Relaxed structures: SrMg2FeH8

One point defect at a time was put into SrMg2FeH8: H vacancy (next to 1 Fe); Fe-on-Mg antisite; Li interstitial. The perfect cell has 36 atoms. Its lattice was held, and the atoms relaxed.

A neutral H vacancy (next to 1 Fe) in SrMg2FeH8 (P-3m1), 36-atom cell, spin-polarized, relaxed in PBE (VASP):
35
Lattice="6.7299 3.8855 0 6.7299 -3.8855 0 -4.4866 0 -6.5803" pbc="T T T"
Mg 2.214 -1.254 -5.788
Mg 6.739 -1.294 -5.781
Mg 4.507 2.548 -5.786
H 4.43 -1.296 -5.655
H -1.147 0.6 -5.653
H -0.012 -1.257 -5.635
H 1.045 0.648 -5.628
H 3.391 0.619 -5.637
H 5.571 0.579 -5.626
H 7.972 0.685 -5.568
H 2.336 2.678 -5.567
H 2.246 -1.299 -3.873
H 6.717 -1.3 -3.866
H 4.485 2.592 -3.872
Sr -0.017 0.002 -3.276
Sr 4.487 -0.02 -3.296
Sr 8.967 0.005 -3.275
H 4.48 -2.593 -2.714
H 2.245 1.297 -2.744
H 6.729 1.293 -2.719
H 3.429 -0.668 -0.978
H 10.035 -0.656 -0.953
H 7.866 -0.582 -0.979
H 4.45 1.243 -0.958
H 5.634 3.254 -0.958
H 6.783 -2.601 -0.916
H 1.137 -0.596 -0.916
H 5.577 -0.601 -0.937
H 9 1.246 -0.934
Mg 4.506 -2.613 -0.798
Mg 2.254 1.298 -0.839
Mg 6.717 1.325 -0.804
Fe 4.463 -0.004 -0.005
Fe 8.958 -0.019 -0.004
Fe 6.726 3.884 -0.003

A neutral Fe-on-Mg antisite in SrMg2FeH8 (P-3m1), 36-atom cell, spin-polarized, relaxed in PBE (VASP):
{"group": "R3", "cell": {"a": 7.771, "c": 19.741}, "sites": [["Fe", "3a", 0, 0, 0.6271], ["Fe", "9b", 0.0033, 0.3366, 0.3329], ["H", "3a", 0, 0, 0.1959], ["H", "3a", 0, 0, 0.5384], ["H", "3a", 0, 0, 0.8625], ["H", "9b", 0.0001, 0.4927, 0.6184], ["H", "9b", 0.0003, 0.6688, 0.4702], ["H", "9b", 0.002, 0.174, 0.3809], ["H", "9b", 0.006, 0.499, 0.2846], ["H", "9b", 0.161, 0.4922, 0.7144], ["H", "9b", 0.164, 0.4971, 0.3812], ["H", "9b", 0.1656, 0.339, 0.2847], ["Mg", "3a", 0, 0, 0.2927], ["Mg", "3a", 0, 0, 0.9593], ["Mg", "9b", 0.0004, 0.6699, 0.7065], ["Sr", "9b", 0.0038, 0.3368, 0.1677]]}

A neutral Li interstitial in SrMg2FeH8 (P-3m1), 36-atom cell, spin-polarized, relaxed in PBE (VASP):
37
Lattice="6.7299 3.8855 0 6.7299 -3.8855 0 -4.4866 0 -6.5803" pbc="T T T"
Fe -0.019 0.011 -6.571
Fe 4.467 0.012 -6.572
Fe 8.952 0.011 -6.572
Mg 2.188 -1.275 -5.814
Mg 6.735 -1.258 -5.814
Mg 4.476 2.567 -5.814
H 3.278 -3.256 -5.578
H -0.007 -1.26 -5.634
H 4.475 -1.211 -5.578
H -1.083 0.616 -5.577
H 1.082 0.621 -5.614
H 7.845 0.636 -5.634
H 3.388 0.662 -5.615
H 5.561 0.659 -5.634
H 2.199 2.638 -5.614
Li 4.465 -2.579 -4.467
H 2.352 -1.363 -3.879
H 6.579 -1.354 -3.879
H 4.47 2.752 -3.879
Sr 0.14 -0.09 -3.246
Sr 8.784 -0.077 -3.246
Sr 4.475 0.201 -3.246
H 4.469 -2.578 -2.728
H 2.223 1.306 -2.731
H 6.71 1.307 -2.695
H 6.723 -2.624 -0.961
H 3.378 -0.602 -0.961
H 5.537 -0.599 -0.975
H 10.029 -0.624 -0.962
H 8.947 1.244 -0.976
H 5.645 3.275 -0.976
H 1.087 -0.624 -0.923
H 7.849 -0.63 -0.923
H 4.463 1.288 -0.923
Mg 4.467 -2.579 -0.814
Mg 2.223 1.307 -0.819
Mg 6.71 1.307 -0.757
